Relaxed structures: TiTaRuCo

In TiTaRuCo, one Ta atom in 8 was replaced by Mn or W. All runs used one cell of 32 atoms, in which the atoms and the lattice relaxed.

TiTaRuCo (Pmmm), spin-polarized, relaxed in r2SCAN+rVV10:
{"group": "Pmmm", "cell": {"a": 3.064, "b": 4.339, "c": 4.365}, "sites": [["Co", "1f", 0.5, 0.5, 0], ["Ru", "1d", 0.5, 0, 0.5], ["Ta", "1a", 0, 0, 0], ["Ti", "1g", 0, 0.5, 0.5]]}

Mn substituting for Ta in TiTaRuCo (Pmmm), 1 in 8, spin-polarized, relaxed in r2SCAN:
{"group": "Immm", "cell": {"a": 8.655, "b": 8.744, "c": 12.26}, "sites": [["Co", "8m", 0.2486, 0, 0.3755], ["Co", "8m", 0.2499, 0, 0.1255], ["Mn", "2a", 0, 0, 0], ["Ru", "8l", 0, 0.2493, 0.3755], ["Ru", "8l", 0, 0.2521, 0.1258], ["Ta", "2b", 0, 0.5, 0.5], ["Ta", "2c", 0, 0, 0.5], ["Ta", "2d", 0, 0.5, 0], ["Ta", "4i", 0, 0, 0.2461], ["Ta", "4j", 0, 0.5, 0.2512], ["Ti", "8k", 0.25, 0.25, 0.25], ["Ti", "8n", 0.2461, 0.2462, 0]]}

Mn substituting for Ta in TiTaRuCo (Pmmm), 1 in 8, spin-polarized, relaxed in PBEsol:
{"group": "Immm", "cell": {"a": 8.53, "b": 8.683, "c": 12.164}, "sites": [["Co", "8m", 0.248, 0, 0.3758], ["Co", "8m", 0.2491, 0, 0.1251], ["Mn", "2a", 0, 0, 0], ["Ru", "8l", 0, 0.249, 0.3753], ["Ru", "8l", 0, 0.2508, 0.1252], ["Ta", "2b", 0, 0.5, 0.5], ["Ta", "2c", 0, 0, 0.5], ["Ta", "2d", 0, 0.5, 0], ["Ta", "4i", 0, 0, 0.2454], ["Ta", "4j", 0, 0.5, 0.2514], ["Ti", "8k", 0.25, 0.25, 0.25], ["Ti", "8n", 0.2458, 0.2448, 0]]}

Mn substituting for Ta in TiTaRuCo (Pmmm), 1 in 8, spin-polarized, relaxed in r2SCAN+rVV10:
{"group": "Immm", "cell": {"a": 8.627, "b": 8.719, "c": 12.226}, "sites": [["Co", "8m", 0.2487, 0, 0.3755], ["Co", "8m", 0.2498, 0, 0.1254], ["Mn", "2a", 0, 0, 0], ["Ru", "8l", 0, 0.2493, 0.3754], ["Ru", "8l", 0, 0.2519, 0.1257], ["Ta", "2b", 0, 0.5, 0.5], ["Ta", "2c", 0, 0, 0.5], ["Ta", "2d", 0, 0.5, 0], ["Ta", "4i", 0, 0, 0.2461], ["Ta", "4j", 0, 0.5, 0.2512], ["Ti", "8k", 0.25, 0.25, 0.25], ["Ti", "8n", 0.2462, 0.2462, 0]]}

W substituting for Ta in TiTaRuCo (Pmmm), 1 in 8, spin-polarized, relaxed in r2SCAN:
{"group": "Immm", "cell": {"a": 8.69, "b": 8.762, "c": 12.245}, "sites": [["Co", "8m", 0.2486, 0, 0.1237], ["Co", "8m", 0.2496, 0, 0.3746], ["Ru", "8l", 0, 0.2499, 0.1247], ["Ru", "8l", 0, 0.25, 0.375], ["Ta", "2b", 0, 0.5, 0.5], ["Ta", "2c", 0, 0, 0.5], ["Ta", "2d", 0, 0.5, 0], ["Ta", "4i", 0, 0, 0.2482], ["Ta", "4j", 0, 0.5, 0.2505], ["Ti", "8k", 0.25, 0.25, 0.25], ["Ti", "8n", 0.2485, 0.2489, 0], ["W", "2a", 0, 0, 0]]}

W substituting for Ta in TiTaRuCo (Pmmm), 1 in 8, spin-polarized, relaxed in PBEsol:
{"group": "Immm", "cell": {"a": 8.571, "b": 8.703, "c": 12.169}, "sites": [["Co", "8m", 0.2489, 0, 0.375], ["Co", "8m", 0.2498, 0.5, 0.3756], ["Ru", "8l", 0, 0.2495, 0.3751], ["Ru", "8l", 0, 0.251, 0.125], ["Ta", "2b", 0, 0.5, 0.5], ["Ta", "2c", 0, 0, 0.5], ["Ta", "2d", 0, 0.5, 0], ["Ta", "4i", 0, 0, 0.247], ["Ta", "4j", 0, 0.5, 0.2505], ["Ti", "8k", 0.25, 0.25, 0.25], ["Ti", "8n", 0.2477, 0.2474, 0], ["W", "2a", 0, 0, 0]]}

W substituting for Ta in TiTaRuCo (Pmmm), 1 in 8, spin-polarized, relaxed in r2SCAN+rVV10:
{"group": "Immm", "cell": {"a": 8.661, "b": 8.738, "c": 12.217}, "sites": [["Co", "8m", 0.2487, 0, 0.1239], ["Co", "8m", 0.2497, 0, 0.3747], ["Ru", "8l", 0, 0.2499, 0.375], ["Ru", "8l", 0, 0.25, 0.1247], ["Ta", "2b", 0, 0.5, 0.5], ["Ta", "2c", 0, 0, 0.5], ["Ta", "2d", 0, 0.5, 0], ["Ta", "4i", 0, 0, 0.2482], ["Ta", "4j", 0, 0.5, 0.2506], ["Ti", "8k", 0.25, 0.25, 0.25], ["Ti", "8n", 0.2485, 0.2487, 0], ["W", "2a", 0, 0, 0]]}
